Relaxed structures: PbSn4S5

Biaxial strain was applied to PbSn4S5 in the (001) plane. Positive strain is tensile. The atoms and the rest of the lattice relaxed, so that the only stress is the imposed one.

PbSn4S5 (I4/mmm), -0.8% biaxial strain in the (001) plane, relaxed in PBEsol (Quantum ESPRESSO):
{"group": "I4/mmm", "cell": {"a": 4.049, "c": 28.919}, "sites": [["Pb", "2a", 0, 0, 0], ["S", "2b", 0, 0, 0.5], ["S", "4e", 0, 0, 0.1025], ["S", "4e", 0, 0, 0.3008], ["Sn", "4e", 0, 0, 0.2003], ["Sn", "4e", 0, 0, 0.3991]]}

PbSn4S5 (I4/mmm), +0.8% biaxial strain in the (001) plane, relaxed in PBEsol (Quantum ESPRESSO):
{"group": "I4/mmm", "cell": {"a": 4.114, "c": 28.825}, "sites": [["Pb", "2a", 0, 0, 0], ["S", "2b", 0, 0, 0.5], ["S", "4e", 0, 0, 0.1023], ["S", "4e", 0, 0, 0.3006], ["Sn", "4e", 0, 0, 0.2002], ["Sn", "4e", 0, 0, 0.3991]]}

PbSn4S5 (I4/mmm), +1.6% biaxial strain in the (001) plane, relaxed in PBEsol (Quantum ESPRESSO):
{"group": "I4/mmm", "cell": {"a": 4.147, "c": 28.779}, "sites": [["Pb", "2a", 0, 0, 0], ["S", "2b", 0, 0, 0.5], ["S", "4e", 0, 0, 0.1023], ["S", "4e", 0, 0, 0.3006], ["Sn", "4e", 0, 0, 0.2002], ["Sn", "4e", 0, 0, 0.3991]]}

PbSn4S5 (I4/mmm), +1.6% biaxial strain in the (001) plane, other dimensions held, relaxed in PBEsol (Quantum ESPRESSO):
{"group": "I4/mmm", "cell": {"a": 4.147, "c": 28.873}, "sites": [["Pb", "2a", 0, 0, 0], ["S", "2b", 0, 0, 0.5], ["S", "4e", 0, 0, 0.1023], ["S", "4e", 0, 0, 0.3006], ["Sn", "4e", 0, 0, 0.2002], ["Sn", "4e", 0, 0, 0.399]]}
